Computed properties of InGa3P2Sb2 (P3m1)

This crystal was derived from InAl3P2Sb2 (P3m1; itself made from AlP by substitution) by replacing Al by Ga.

Method
We optimised the atoms and lattice with plane-wave r2SCAN in our DFT code, keeping the symmetry. For comparison we relaxed it with PBEsol (our DFT code) and the machine-learned potential PET-OMat-S.

Computing times, on virtual CPUs of a shared AMD EPYC server
Method | k-points | One run
r2SCAN (our DFT code) | 11×11×3 | 90 s on 1 CPU
PBEsol (our DFT code) | 11×11×3 | 67 s on 1 CPU
rMGGAC (VASP) | 11×11×3 | not given
r2SCAN+D3(BJ)-ATM (our DFT code) | 11×11×3 | 63 s on 1 CPU
HSE06 (our DFT code) | 10×10×3 | 68 s on 8 CPUs
HISS (our DFT code) | 10×10×3 | 67 s on 8 CPUs
PET-OMat-S | n/a | under 1 s on 1 CPU
One run is the wall time to compute the 8-atom cell from scratch, at fixed geometry with those k-points, plus any analysis of its bands, orbitals and charges, which differs between methods.

The formation energy's elemental references include orthorhombic P. The hardness isn't simulated, but is estimated as 0.151 times the shear modulus, by Teter's empirical rule. In tests on known covalent crystals, that was typically within 20% of the measured hardness, and at times 50% off. It leaves out the hardening of real samples by alloying, dopants and other defects.

Structure
The crystal is trigonal (P3m1). Its primitive cell in JSON:
{"lattice_angstrom": [[4.168, 0.0, 0.0], [-2.084, 3.6096, 0.0], [0.0, 0.0, 13.7502]], "species": ["Ga", "Ga", "Ga", "P", "P", "In", "Sb", "Sb"], "fractional": [[0.3333, 0.6667, 0.0011], [0.6667, 0.3333, 0.2646], [0.6667, 0.3333, 0.7369], [0.6667, 0.3333, 0.4365], [0.3333, 0.6667, 0.687], [0.3333, 0.6667, 0.4998], [0.3333, 0.6667, 0.1933], [0.6667, 0.3333, 0.9308]]}

Properties
Property | r2SCAN | PBEsol | PET-OMat-S
Formation energy (eV/atom) | −0.274 | −0.154 | −0.180
Volume per atom (Å³) | 25.86 | 25.56 | 26.77
Bulk modulus (GPa) | n/a | 61 | 52
Vickers hardness estimate (GPa) | n/a | 5.0 | 4.6

It has no band gap in r2SCAN. It has none in HSE06 either. rMGGAC in the program VASP disagrees on the band gap, giving 0.46 eV.

Stability
At 0 K, r2SCAN finds no imaginary vibration at the zone centre.